HfPtBi (I4mm)

The starting structure is that of Bi2Pd (I4/mmm), with Pd replaced by Pt and half of the Bi replaced by Hf in one ordered arrangement.

Method
The DFT code relaxed the cell in PBE, with the DFT code's soft PAW datasets, plane waves to 420 eV, Gaussian smearing of 0.1 eV. A copy was also relaxed with the machine-learned potential SevenNet-0.

Computing times, on virtual CPUs of a shared Intel Xeon (Granite Rapids) server
Method | k-points | One run
PBE | 11×11×11 | 80 s on 1 CPU
r2SCAN | 11×11×11 | 67 s on 1 CPU
SevenNet-0 | n/a | under 1 s on 1 CPU
One run is the wall time to compute the 3-atom cell from scratch, at fixed geometry with those k-points, plus any analysis of its bands, orbitals and charges, which differs between methods.

The density of states is a broadened average over interpolated bands, and can be 20% or more from the value at the Fermi level itself. The Fermi velocity is from interpolated bands, which at times puts it 10 to 20% too low.

Properties
Property | PBE | SevenNet-0
Formation energy (eV/atom) | −0.500 | −0.552
Volume per atom (Å³) | 22.79 | 23.10
Bulk modulus (GPa) | 84 | 93
Density of states at E_F (states/eV per atom) | 0.46 | n/a
Shear modulus (GPa) | 30 | 22
Debye temperature from elasticity (K) | 173 | 149
Highest phonon at Γ (cm⁻¹) | 144 | 137
Mean Fermi velocity (10⁵ m/s) | 6.3 | n/a

It has no band gap in PBE.

Stability
At 0 K, PBE finds no imaginary vibration at the zone centre, though SevenNet-0 finds a vibration that is very soft or unstable.

Structure
{"space_group": "I4mm (No. 107)", "abc_angstrom": [3.415, 3.415, 11.727], "angles": [90, 90, 90], "sites": [["Hf", "2a", 0, 0, 0.6367], ["Pt", "2a", 0, 0, 0.0275], ["Bi", "2a", 0, 0, 0.3358]]}